Relaxed structures: La6GeBi2Te3

One point defect at a time was put into La6GeBi2Te3: La interstitial; Bi interstitial. The perfect cell has 36 atoms. Its lattice was held, and the atoms relaxed.

La6GeBi2Te3 (C2/m), relaxed in r2SCAN:
{"group": "C2/m", "cell": {"a": 20.111, "b": 4.601, "c": 9.268, "beta": 103.12}, "sites": [["Bi", "4i", 0.1666, 0.5, 0.3342], ["Ge", "2a", 0, 0, 0], ["La", "4i", 0.0005, 0.5, 0.773], ["La", "4i", 0.1569, 0, 0.0796], ["La", "4i", 0.1663, 0, 0.5821], ["Te", "2c", 0, 0, 0.5], ["Te", "4i", 0.1696, 0.5, 0.8347]]}

La6GeBi2Te3 (C2/m), relaxed in PBEsol:
{"group": "C2/m", "cell": {"a": 19.758, "b": 4.532, "c": 9.111, "beta": 102.83}, "sites": [["Bi", "4i", 0.1663, 0.5, 0.3343], ["Ge", "2a", 0, 0, 0], ["La", "4i", 0.0012, 0.5, 0.7705], ["La", "4i", 0.1581, 0, 0.0792], ["La", "4i", 0.1662, 0, 0.5838], ["Te", "2c", 0, 0, 0.5], ["Te", "4i", 0.1701, 0.5, 0.8353]]}

A neutral La interstitial in La6GeBi2Te3 (C2/m), 36-atom cell, relaxed in r2SCAN:
37
Lattice="-2.0941 4.6007 9.028 -10.0555 6.901 0.0106 -10.0555 -6.901 0.0106" pbc="T T T"
Ge -10.106 2.403 0.01
Ge -10.042 -2.363 0.122
La -7.099 -2.302 0.613
La -17.165 -0.031 0.671
La -7.104 2.332 0.669
Te -13.861 0.01 1.416
Te -3.821 2.252 1.432
Te -13.855 4.643 1.414
La -10.566 -0.043 1.917
La -10.613 -4.648 1.996
La -10.573 4.662 2.01
Bi -7.44 -0.008 2.944
Bi -17.555 2.304 2.948
Bi -7.435 4.607 2.983
La -14.442 2.319 3.532
La -14.305 -2.324 3.681
La -4.268 0.007 3.707
Te -10.974 2.253 4.111
Te -11.144 -2.351 4.4
Te -11.149 6.964 4.444
La -7.946 2.293 5.203
La -18.076 4.6 5.197
La -8.006 6.909 5.196
Bi -14.869 -0.059 5.914
Bi -4.781 2.307 5.936
Bi -14.894 4.668 5.955
La -12.879 2.315 6.438
La -11.693 9.219 6.925
La -11.58 -0.372 7.008
La -11.591 5 7.036
Te -8.368 -0.016 7.486
Te -18.518 2.303 7.478
Te -8.377 4.614 7.484
La -5.103 4.594 8.238
La -15.361 2.275 8.34
La -15.156 6.94 8.265
Ge -12.202 11.437 9.022

A neutral La interstitial in La6GeBi2Te3 (C2/m), 36-atom cell, relaxed in PBEsol:
37
Lattice="-2.0356 4.5322 8.8803 -9.879 6.7983 -0.0138 -9.879 -6.7983 -0.0138" pbc="T T T"
Ge -9.929 2.367 -0.002
Ge -9.85 -2.329 0.108
La -6.932 -2.266 0.585
La -16.837 -0.028 0.615
La -6.956 2.294 0.638
Te -13.622 0.01 1.354
Te -3.759 2.211 1.386
Te -13.609 4.583 1.358
La -10.441 -4.588 1.95
La -10.401 -0.043 1.883
La -10.403 4.604 1.977
Bi -7.314 -0.008 2.882
Bi -17.237 2.272 2.856
Bi -7.308 4.536 2.92
La -14.145 2.289 3.445
La -14.038 -2.301 3.558
La -4.18 0.014 3.62
Te -10.777 2.224 4.044
Te -10.94 -2.329 4.288
Te -10.948 6.866 4.348
La -7.805 2.259 5.124
La -17.759 4.526 5.082
La -7.865 6.812 5.103
Bi -14.599 -0.076 5.77
Bi -4.681 2.273 5.828
Bi -14.626 4.615 5.827
La -12.677 2.277 6.329
La -11.338 -0.347 6.823
La -11.459 9.081 6.765
La -11.356 4.904 6.877
Te -18.173 2.267 7.32
Te -8.189 -0.02 7.355
Te -8.198 4.551 7.351
La -5.007 4.525 8.098
La -14.89 6.845 8.113
La -15.075 2.237 8.168
Ge -11.957 11.27 8.841

A neutral Bi interstitial in La6GeBi2Te3 (C2/m), 36-atom cell, relaxed in r2SCAN:
37
Lattice="-2.0941 4.6007 9.028 -10.0555 6.901 0.0106 -10.0555 -6.901 0.0106" pbc="T T T"
La -7.029 -2.301 0.689
La -17.094 -0.009 0.699
La -6.8 2.31 0.76
Te -13.918 -0.213 1.375
Te -13.919 4.818 1.378
Te -3.627 2.305 1.472
Ge -11.825 2.323 1.684
La -10.46 -4.601 2.046
La -10.512 -0.219 2.128
La -10.528 4.855 2.17
Bi -7.354 0.009 2.994
Bi -17.356 2.298 2.987
Bi -7.367 4.597 3.003
La -14.072 2.296 3.564
La -14.239 -2.307 3.735
La -4.177 0.008 3.737
Te -11.05 -2.327 4.503
Te -11.074 6.982 4.591
Te -10.931 2.216 4.71
La -17.906 4.58 5.22
La -7.862 6.918 5.22
La -7.851 2.303 5.257
Bi -14.743 0.033 5.895
Bi -14.724 4.55 5.922
Bi -4.681 2.314 5.984
La -11.645 -0.017 6.945
La -11.603 4.405 6.86
La -11.608 9.396 6.886
Te -8.434 -0.024 7.485
Te -18.417 2.295 7.505
Te -8.356 4.629 7.51
La -15.103 2.263 8.229
La -5.055 4.662 8.226
La -15.338 6.872 8.194
Bi -11.982 6.906 8.89
Ge -12.126 -2.259 8.995
Ge -12.123 2.249 8.99

A neutral Bi interstitial in La6GeBi2Te3 (C2/m), 36-atom cell, relaxed in PBEsol (doubtful: a reported test of magnetic order or of stability may not show what is said of it):
37
Lattice="-2.0356 4.5322 8.8803 -9.879 6.7983 -0.0138 -9.879 -6.7983 -0.0138" pbc="T T T"
La -6.884 -2.274 0.639
La -16.766 0.001 0.638
La -6.661 2.273 0.713
Te -13.648 -0.179 1.326
Te -13.652 4.705 1.323
Te -3.558 2.268 1.435
Ge -11.634 2.303 1.719
La -10.291 -4.529 2.007
La -10.327 -0.254 2.055
La -10.332 4.827 2.121
Bi -7.219 0.001 2.915
Bi -17.069 2.266 2.9
Bi -7.223 4.533 2.932
La -13.884 2.26 3.518
La -13.964 -2.279 3.627
La -4.084 0.007 3.648
Te -10.846 -2.298 4.405
Te -10.733 2.183 4.539
Te -10.878 6.894 4.509
La -17.596 4.519 5.11
La -7.73 6.812 5.138
La -7.7 2.265 5.157
Bi -14.478 0.017 5.777
Bi -14.453 4.499 5.808
Bi -4.574 2.27 5.88
La -11.357 4.353 6.693
La -11.363 9.25 6.746
La -11.408 -0.022 6.765
Te -8.268 -0.021 7.338
Te -18.06 2.267 7.351
Te -8.18 4.55 7.369
La -15.064 6.771 8.04
La -14.838 2.231 8.074
La -4.964 4.581 8.094
Bi -11.763 6.799 8.742
Ge -11.884 -2.209 8.815
Ge -11.885 2.206 8.789
